Monoclinic Cs2IBr3 from first principles

This crystal was modelled from CsBr2 (C2/m) by replacing 25% of the Br by I in an ordered pattern.

Our DFT code relaxed the cell in HSE06, with our DFT code's soft PAW datasets, plane waves to 420 eV, Gaussian smearing of 0.02 eV, and energies, forces and stresses corrected to twice the k-points along each axis by r2SCAN's change. A copy was also relaxed with r2SCAN (our DFT code).

Computing times, on virtual CPUs of a shared Intel Xeon server
Method | k-points | One run
HSE06 (our DFT code) | 3×3×2 | 2.2 min on 1 CPU
r2SCAN (our DFT code) | 5×5×3 | 5.5 min on 1 CPU
mTASK (VASP) | 5×5×3 | not given
CAM-B3LYP (our DFT code) | 3×3×2 | 2.6 min on 1 CPU
One run is the wall time to compute the 6-atom cell from scratch, at fixed geometry with those k-points, plus any analysis of its bands, orbitals and charges, which differs between methods. Semilocal runs correct the energies, forces and stresses of HSE06 (our DFT code) and CAM-B3LYP (our DFT code) for a coarse k-mesh, and a single run's time leaves them out.

An atom moved by 0.9 Å as the cell relaxed, so its bonds may not be those that it was built with. Spin-orbit coupling is left out of the properties listed below, though the crystal holds I. The formation energy's elemental references include the Br2 molecule and the I2 molecule. The HSE06 k-mesh is coarse, which can put its gap about 0.05 eV off. A review of the runs doubts the band gap from CAM-B3LYP (our DFT code), as the step to a band edge, which was taken from another method's bands, may not hold here.

{"space_group": "Cm (No. 8)", "abc_angstrom": [9.339, 6.902, 9.621], "angles": [90, 91.7, 90], "sites": [["I", "2a", 0.1065, 0, 0.3918], ["Br", "2a", 0.9107, 0, 0.5803], ["Br", "2a", 0.317, 0, 0.1825], ["Br", "2a", 0.669, 0, 0.8485], ["Cs", "2a", 0.2895, 0, 0.7866], ["Cs", "2a", 0.7073, 0, 0.2103]]}

At 0 K, PBEsol in our DFT code finds a vibration that is very soft or unstable, though the hybrid CAM-B3LYP in our DFT code finds no imaginary vibration at the zone centre.

Property | Method and value
Band gap (eV) | HSE06 gives 3.18, r2SCAN gives 2.32
Formation energy (eV/atom) | HSE06 gives −1.384, r2SCAN gives −1.518
Volume per atom (Å³) | HSE06 gives 51.65, r2SCAN gives 49.88
Bulk modulus (GPa) | HSE06 gives 7, r2SCAN gives 9

In HSE06 the gap is nearly direct. CAM-B3LYP typically makes a semiconductor's gap 2.5 eV too wide. The hybrid CAM-B3LYP in our DFT code disagrees on the band gap, giving 5.92 eV.